Relaxed structures: Y3PdCu2

Films of Y3PdCu2 were cut with (110) or (101) faces. Each has the bulk's composition, and bare surfaces. Indices refer to the conventional cell of the ordered crystal (P4/mmm). On the cubic axes of the simpler crystal in which Cu and Pd aren't told apart, (110) is of the type {110} and (101) is of the type {310}. The in-plane lattice was held at the bulk's, and all atoms relaxed.

Y3PdCu2 (P4/mmm), relaxed in PBEsol:
{"group": "P4/mmm", "cell": {"a": 3.439, "c": 10.327}, "sites": [["Cu", "2h", 0.5, 0.5, 0.1656], ["Pd", "1d", 0.5, 0.5, 0.5], ["Y", "1a", 0, 0, 0], ["Y", "2g", 0, 0, 0.3322]]}

Y3PdCu2 (P4/mmm), relaxed in r2SCAN+SOC:
{"group": "P4/mmm", "cell": {"a": 3.474, "c": 10.447}, "sites": [["Cu", "2h", 0.5, 0.5, 0.1659], ["Pd", "1d", 0.5, 0.5, 0.5], ["Y", "1a", 0, 0, 0], ["Y", "2g", 0, 0, 0.3321]]}

The (110) surface of Y3PdCu2 (P4/mmm), 9.7 Å film, relaxed in r2SCAN:
24
Lattice="10.452 0 0 0 4.9124 0 0 0 20.2961" pbc="T T F"
Y 0 2.456 6.422
Y 3.499 2.456 6.367
Y 6.953 2.456 6.367
Pd 5.226 0 6.705
Cu 1.723 0 6.769
Cu 8.729 0 6.769
Cu 1.754 2.456 8.625
Cu 8.698 2.456 8.625
Pd 5.226 2.456 8.714
Y 0 0 8.977
Y 3.481 0 8.953
Y 6.971 0 8.953
Y 0 2.456 11.319
Y 3.481 2.456 11.344
Y 6.971 2.456 11.344
Pd 5.226 0 11.582
Cu 1.754 0 11.671
Cu 8.698 0 11.671
Cu 1.723 2.456 13.527
Cu 8.729 2.456 13.527
Pd 5.226 2.456 13.591
Y 0 0 13.875
Y 3.499 0 13.929
Y 6.953 0 13.929

The (110) surface of Y3PdCu2 (P4/mmm), 9.7 Å film, relaxed in PBEsol:
24
Lattice="10.3298 0 0 0 4.8624 0 0 0 20.2961" pbc="T T F"
Y 3.46 2.431 6.392
Y 6.87 2.431 6.392
Y 0 2.431 6.464
Pd 5.165 0 6.736
Cu 1.704 0 6.811
Cu 8.626 0 6.811
Cu 1.739 2.431 8.651
Pd 5.165 2.431 8.707
Cu 8.59 2.431 8.651
Y 0 0 8.999
Y 3.446 0 8.972
Y 6.884 0 8.972
Y 0 2.431 11.297
Y 3.446 2.431 11.324
Y 6.884 2.431 11.324
Cu 1.739 0 11.645
Pd 5.165 0 11.589
Cu 8.59 0 11.645
Cu 1.704 2.431 13.485
Cu 8.626 2.431 13.485
Pd 5.165 2.431 13.56
Y 0 0 13.832
Y 3.46 0 13.904
Y 6.87 0 13.904

The (110) surface of Y3PdCu2 (P4/mmm), 9.7 Å film, relaxed in r2SCAN+SOC:
24
Lattice="10.4471 0 0 0 4.9134 0 0 0 20.2961" pbc="T T F"
Y 0 2.457 6.422
Y 3.497 2.457 6.368
Y 6.95 2.457 6.368
Pd 5.224 0 6.707
Cu 1.723 0 6.768
Cu 8.724 0 6.768
Cu 1.753 2.457 8.628
Cu 8.694 2.457 8.628
Pd 5.224 2.457 8.714
Y 0 0 8.977
Y 3.479 0 8.954
Y 6.968 0 8.954
Y 0 2.457 11.319
Y 3.479 2.457 11.343
Y 6.968 2.457 11.343
Pd 5.224 0 11.582
Cu 1.753 0 11.668
Cu 8.694 0 11.668
Cu 1.723 2.457 13.528
Cu 8.724 2.457 13.528
Pd 5.224 2.457 13.589
Y 0 0 13.875
Y 3.497 0 13.928
Y 6.95 0 13.928

The (101) surface of Y3PdCu2 (P4/mmm), 9.8 Å film, relaxed in r2SCAN:
18
Lattice="11.0141 0 0 0 3.4736 0 0 0 21.7085" pbc="T T F"
Y 6.226 0 6.678
Cu 0.785 1.737 6.669
Y 9.685 0 7.528
Pd 4.589 1.737 8.073
Y 2.287 0 8.383
Cu 7.572 1.737 8.595
Cu 10.962 1.737 9.407
Y 5.536 0 10.13
Y 8.814 0 10.854
Pd 3.307 1.737 10.854
Y 1.078 0 11.579
Cu 6.667 1.737 12.301
Cu 10.056 1.737 13.113
Y 4.328 0 13.325
Pd 2.025 1.737 13.635
Y 7.944 0 14.18
Y 0.388 0 15.031
Cu 5.829 1.737 15.04

The (101) surface of Y3PdCu2 (P4/mmm), 9.8 Å film, relaxed in PBEsol:
18
Lattice="10.887 0 0 0 3.4383 0 0 0 21.7085" pbc="T T F"
Y 6.147 0 6.705
Cu 0.768 1.719 6.738
Y 9.557 0 7.555
Pd 4.545 1.719 8.112
Y 2.265 0 8.421
Cu 7.471 1.719 8.625
Cu 10.828 1.719 9.41
Y 5.483 0 10.143
Y 8.713 0 10.854
Pd 3.269 1.719 10.854
Y 1.055 0 11.566
Cu 6.597 1.719 12.299
Cu 9.954 1.719 13.083
Y 4.273 0 13.288
Pd 1.993 1.719 13.596
Y 7.868 0 14.154
Y 0.391 0 15.003
Cu 5.77 1.719 14.97

The (101) surface of Y3PdCu2 (P4/mmm), 9.8 Å film, relaxed in r2SCAN+SOC:
18
Lattice="11.0097 0 0 0 3.4743 0 0 0 21.7085" pbc="T T F"
Y 6.223 0 6.676
Cu 0.786 1.737 6.669
Y 9.682 0 7.529
Pd 4.587 1.737 8.072
Y 2.285 0 8.385
Cu 7.567 1.737 8.594
Cu 10.956 1.737 9.41
Y 5.535 0 10.127
Y 8.811 0 10.854
Pd 3.306 1.737 10.854
Y 1.077 0 11.581
Cu 6.666 1.737 12.298
Cu 10.054 1.737 13.114
Y 4.327 0 13.323
Pd 2.025 1.737 13.636
Y 7.94 0 14.18
Y 0.388 0 15.032
Cu 5.825 1.737 15.039
